Crystal record: Na2Ti8CrO19 (C2/m)

The starting structure is that of Na2Ti9O19 (C2/m), with the Ti on one of its sites replaced by Cr.

Method
VASP relaxed the atoms and the lattice in PBE+U, with PBE PAW potentials (O, Na_pv, Ti_pv, Cr_pv), a 520 eV cutoff, Gaussian smearing of 0.05 eV, U = 3.7 eV on Cr d and 6×6×2 k-points along the computed cell's own vectors. r2SCAN was run once at that geometry, with no U, from the same starting spins. Its potential for Cr has the 3p shell in the core. The spins are collinear and spin–orbit coupling is left out, so no moment has an orbital part. An atom's moment is the part within a sphere round it, so the atoms' moments needn't add up to the cell's. In a test, such moments on V to Ni lay typically 0.2 to 0.4 μB from measured ordered moments.

Computing times, on virtual CPUs of a shared Intel Xeon server
Method | k-points | Work | Runs | Total CPU time
PBE+U (VASP) | 6×6×2 | 1 cell of 30 atoms, relaxed | 4 | 6.5 h
r2SCAN (VASP) | 6×6×2 | 1 cell of 30 atoms, fixed geometry | 1 | 3.9 h
A total includes any relaxation, mostly from another method's geometry, and further runs for band edges, spin states, other properties or references, whose cells and meshes can differ.

In a metal, r2SCAN tends to overstate moments. The PBE+U formation energy is against the pure elements, each relaxed by the same method but with no U on Cr. It includes the fitted corrections of Wang et al. (2021) that the Materials Project uses: −0.687 eV for each O and −1.999 eV for each Cr. In a test on known compounds, such values lay typically 0.05 eV per atom from measured enthalpies, and over 0.18 in one case of ten. It doesn't show whether the crystal is stable against other compounds.

Structure
The crystal is monoclinic, C2/m (No. 12), with a = 12.310 Å, b = 3.780 Å, c = 15.794 Å, β = 104.0°. These and the sites are of the conventional cell, and the computed one has 30 atoms.

Element | Site | Position | Spin moment in PBE+U (μB) | Spin moment in r2SCAN (μB)
O | 4i | 0.2478, 0, 0.2743 | 0.00 | 0.00
O | 4i | 0.1330, 0, 0.0016 | 0.00 | 0.00
O | 4i | 0.0775, 0, 0.7417 | 0.00 | 0.00
O | 4i | 0.3529, 0, 0.1211 | 0.00 | 0.00
O | 4i | 0.0855, 0, 0.4093 | −0.02 | 0.00
O | 4i | 0.6235, 0, 0.2969 | 0.00 | 0.00
O | 4i | 0.1545, 0, 0.5840 | −0.02 | 0.00
O | 4i | 0.7257, 0, 0.1431 | 0.00 | 0.00
O | 2d | 0, 1/2, 1/2 | −0.38 | −0.30
O | 4i | 0.0478, 0, 0.1532 | 0.00 | 0.00
Na | 4i | 0.3291, 0, 0.5360 | 0.00 | 0.00
Ti | 4i | 0.1865, 0, 0.1166 | 0.00 | 0.00
Ti | 4i | 0.0810, 0, 0.2933 | 0.02 | 0.02
Ti | 4i | 0.1093, 0, 0.8798 | 0.00 | 0.00
Ti | 4i | 0.2105, 0, 0.7005 | 0.01 | 0.01
Cr | 2c | 0, 0, 1/2 | 2.40 | 2.21

Results
Net spin moment of the 30-atom cell: PBE+U gives 2.00 μB, r2SCAN gives 2.00 μB
Formation energy: PBE+U gives −3.200 eV/atom
Volume: PBE+U gives 11.88 Å³ per atom

In PBE+U the state given has antiparallel spins that don't cancel, and no gap or one of under 0.1 eV. Its spins started with sizes of 0.6 μB on Ti and 4 μB on Cr. The crystal was relaxed from a start with parallel spins. No other order was tried, so the true one is left open. The relaxation kept the symmetry of the atoms and their starting spins. Any distortions of under 0.02 Å were then averaged out.